Crystal record: TaWCN (P-6)

TaWCN was derived from TaNbCN (P-6; itself made from TaN by substitution) by replacing Nb by W.

We optimised the atoms and lattice with plane-wave r2SCAN in VASP, keeping the symmetry. For comparison we relaxed it with the machine-learned potential PET-OMat-S.

Computing times, on virtual CPUs of a shared Intel Xeon server
Method | k-points | One run
r2SCAN (VASP) | 7×7×5 | not given
r2SCAN (GPAW) | 7×7×5 | 15 min on 8 CPUs
SCAN (VASP) | 7×7×5 | not given
PET-OMat-S | n/a | under 1 s on 1 CPU
One run is the wall time to compute the 12-atom cell from scratch, at fixed geometry with those k-points, plus any analysis of its bands, orbitals and charges, which differs between methods.

The formation energy's elemental references include diamond-cubic C. The density of states is a broadened average over interpolated bands, and can be 20% or more from the value at the Fermi level itself.

data_TaWCN
_symmetry_space_group_name_H-M 'P-6'
_symmetry_Int_Tables_number 174
_cell_length_a 5.227
_cell_length_b 5.227
_cell_length_c 5.757
_cell_angle_alpha 90
_cell_angle_beta 90
_cell_angle_gamma 120
loop_
_atom_site_label
_atom_site_fract_x
_atom_site_fract_y
_atom_site_fract_z
C1 0.0056 0.3996 0
N1 0.0067 0.3872 0.5
W1 0.3333 0.6667 0.2432
W2 0 0 0.5
Ta1 0 0 0
Ta2 0.6667 0.3333 0.247

At 0 K, PET-OMat-S finds no imaginary vibration in a supercell of 48 atoms.

Method | Formation energy (eV/atom) | Volume per atom (Å³) | Bulk modulus (GPa) | Density of states within 0.4 eV of E_F (states/eV per atom)
r2SCAN | −0.526 | 11.35 | n/a | 0.14
PET-OMat-S | −0.395 | 11.47 | 310 | n/a

It has no band gap in r2SCAN, and the states at the Fermi level are mainly W d and Ta d.